Relaxed structures: NiAl3

The amount of Ga in NiAl3 was varied, by putting it in place of one Al atom (9-fold site) in cells of 32 and 16 atoms. In each cell the atoms and the lattice relaxed.

NiAl3 (Pnma), relaxed in PBE (VASP):
{"group": "Pnma", "cell": {"a": 6.595, "b": 7.41, "c": 4.822}, "sites": [["Al", "4c", 0.006, 0.25, 0.9161], ["Al", "8d", 0.1711, 0.0545, 0.3626], ["Ni", "4c", 0.1301, 0.75, 0.5573]]}

Ga substituting for Al (9-fold site) in NiAl3 (Pnma), 4.17% Ga, relaxed in PBE (VASP):
32
Lattice="-6.5887 0 -4.8409 6.5899 0 -4.8425 0.0006 -7.4015 -4.8417" pbc="T T T"
Al 1.138 -7.004 -12.779
Ni -0.857 -5.551 -12.399
Ga 0.004 -5.551 -10.081
Ni -4.144 -5.551 -9.41
Ni 2.437 -5.551 -9.406
Al -0.034 -1.848 -9.274
Al -2.169 -7 -9.008
Al 4.423 -6.999 -9.021
Al -2.169 -4.102 -9.008
Al 4.423 -4.104 -9.021
Al 1.126 -6.999 -7.93
Al -5.452 -4.099 -7.937
Al 1.126 -4.103 -7.93
Al 3.253 -1.852 -7.674
Al -3.336 -1.848 -7.673
Ni -0.863 -5.551 -7.516
Ni 0.859 -1.846 -6.982
Al 3.329 -5.551 -6.864
Al -3.254 -5.551 -6.848
Al -1.127 -3.294 -6.596
Al 5.462 -3.298 -6.601
Al -1.127 -0.403 -6.6
Al -4.418 -3.294 -5.506
Al 2.17 -3.298 -5.512
Al -4.419 -0.402 -5.511
Al 2.171 -0.407 -5.507
Al 0.05 -5.551 -5.247
Ni 4.16 -1.855 -5.117
Ni -2.429 -1.845 -5.117
Al -0.035 -1.853 -4.433
Ni 0.858 -1.854 -2.14
Al -1.128 -0.407 -1.754

Ga substituting for Al (9-fold site) in NiAl3 (Pnma), 8.33% Ga, relaxed in PBE (VASP):
16
Lattice="-0.0022 0 4.8324 6.5929 0 -0.0031 0 7.4175 0" pbc="T T T"
Ni 2.441 1.854 0.27
Al 6.571 5.563 0.4
Al 4.416 0.4 0.673
Al 4.416 3.308 0.673
Al 1.128 0.396 1.735
Al 1.128 3.312 1.735
Al 3.261 5.563 2.008
Ni 5.724 1.854 2.146
Ni 0.861 5.563 2.697
Al 3.32 1.854 2.813
Al 5.468 4.114 3.08
Al 5.468 7.012 3.08
Al 2.178 4.115 4.16
Al 2.178 7.012 4.16
Ga -0.002 1.854 4.445
Ni 4.17 5.563 4.56
